Relaxed structures: Ba2YNbO6

Biaxial strain was applied to Ba2YNbO6 in the (001) plane. Positive strain is tensile. The atoms and the rest of the lattice relaxed, so that the only stress is the imposed one.

Ba2YNbO6 (Fm-3m), relaxed in LDA (Quantum ESPRESSO):
{"group": "Fm-3m", "cell": {"a": 8.348}, "sites": [["Ba", "8c", 0.25, 0.25, 0.25], ["Nb", "4b", 0, 0, 0.5], ["O", "24e", 0, 0, 0.2633], ["Y", "4a", 0, 0, 0]]}

Ba2YNbO6 (Fm-3m), relaxed in AM05 (SIESTA):
{"group": "Fm-3m", "cell": {"a": 8.444}, "sites": [["Ba", "8c", 0.25, 0.25, 0.25], ["Nb", "4b", 0, 0, 0.5], ["O", "24e", 0, 0, 0.2636], ["Y", "4a", 0, 0, 0]]}

Ba2YNbO6 (Fm-3m), +0.8% biaxial strain in the (001) plane, relaxed in r2SCAN (VASP):
{"group": "I4/mmm", "cell": {"a": 6.029, "c": 8.425}, "sites": [["Ba", "4d", 0, 0.5, 0.25], ["Nb", "2b", 0, 0, 0.5], ["O", "4e", 0, 0, 0.264], ["O", "8h", 0.2354, 0.2354, 0.5], ["Y", "2a", 0, 0, 0]]}

Ba2YNbO6 (Fm-3m), +0.8% biaxial strain in the (001) plane, relaxed in PBEsol (VASP):
{"group": "I4/mmm", "cell": {"a": 5.992, "c": 8.374}, "sites": [["Ba", "4d", 0, 0.5, 0.25], ["Nb", "2b", 0, 0, 0.5], ["O", "4e", 0, 0, 0.2635], ["O", "8h", 0.236, 0.236, 0.5], ["Y", "2a", 0, 0, 0]]}

Ba2YNbO6 (Fm-3m), +1.6% biaxial strain in the (001) plane, relaxed in r2SCAN (VASP):
{"group": "I4/mmm", "cell": {"a": 6.077, "c": 8.393}, "sites": [["Ba", "4d", 0, 0.5, 0.25], ["Nb", "2b", 0, 0, 0.5], ["O", "4e", 0, 0, 0.2638], ["O", "8h", 0.235, 0.235, 0.5], ["Y", "2a", 0, 0, 0]]}

Ba2YNbO6 (Fm-3m), +1.6% biaxial strain in the (001) plane, relaxed in PBEsol (VASP):
{"group": "I4/mmm", "cell": {"a": 6.039, "c": 8.344}, "sites": [["Ba", "4d", 0, 0.5, 0.25], ["Nb", "2b", 0, 0, 0.5], ["O", "4e", 0, 0, 0.2634], ["O", "8h", 0.2355, 0.2355, 0.5], ["Y", "2a", 0, 0, 0]]}

Ba2YNbO6 (Fm-3m), +2.4% biaxial strain in the (001) plane, relaxed in r2SCAN (VASP):
{"group": "I4/mmm", "cell": {"a": 6.125, "c": 8.362}, "sites": [["Ba", "4d", 0, 0.5, 0.25], ["Nb", "2b", 0, 0, 0.5], ["O", "4e", 0, 0, 0.2637], ["O", "8h", 0.2345, 0.2345, 0.5], ["Y", "2a", 0, 0, 0]]}

Ba2YNbO6 (Fm-3m), +2.4% biaxial strain in the (001) plane, relaxed in PBEsol (VASP):
{"group": "I4/mmm", "cell": {"a": 6.087, "c": 8.316}, "sites": [["Ba", "4d", 0, 0.5, 0.25], ["Nb", "2b", 0, 0, 0.5], ["O", "4e", 0, 0, 0.2633], ["O", "8h", 0.2351, 0.2351, 0.5], ["Y", "2a", 0, 0, 0]]}

Ba2YNbO6 (Fm-3m), +2.4% biaxial strain in the (001) plane, relaxed in LDA (Quantum ESPRESSO):
{"group": "I4/mmm", "cell": {"a": 6.045, "c": 8.258}, "sites": [["Ba", "4d", 0, 0.5, 0.25], ["Nb", "2b", 0, 0, 0.5], ["O", "4e", 0, 0, 0.263], ["O", "8h", 0.2353, 0.2353, 0.5], ["Y", "2a", 0, 0, 0]]}

Ba2YNbO6 (Fm-3m), +2.4% biaxial strain in the (001) plane, relaxed in AM05 (SIESTA):
{"group": "I4/mmm", "cell": {"a": 6.114, "c": 8.353}, "sites": [["Ba", "4d", 0, 0.5, 0.25], ["Nb", "2b", 0, 0, 0.5], ["O", "4e", 0, 0, 0.2632], ["O", "8h", 0.235, 0.235, 0.5], ["Y", "2a", 0, 0, 0]]}

Ba2YNbO6 (Fm-3m), +2.4% biaxial strain in the (001) plane, other dimensions held, relaxed in r2SCAN (VASP):
{"group": "I4/mmm", "cell": {"a": 6.125, "c": 8.459}, "sites": [["Ba", "4d", 0, 0.5, 0.25], ["Nb", "2b", 0, 0, 0.5], ["O", "4e", 0, 0, 0.2643], ["O", "8h", 0.2344, 0.2344, 0.5], ["Y", "2a", 0, 0, 0]]}

Ba2YNbO6 (Fm-3m), +2.4% biaxial strain in the (001) plane, other dimensions held, relaxed in PBEsol (VASP):
{"group": "I4/mmm", "cell": {"a": 6.087, "c": 8.406}, "sites": [["Ba", "4d", 0, 0.5, 0.25], ["Nb", "2b", 0, 0, 0.5], ["O", "4e", 0, 0, 0.2638], ["O", "8h", 0.235, 0.235, 0.5], ["Y", "2a", 0, 0, 0]]}
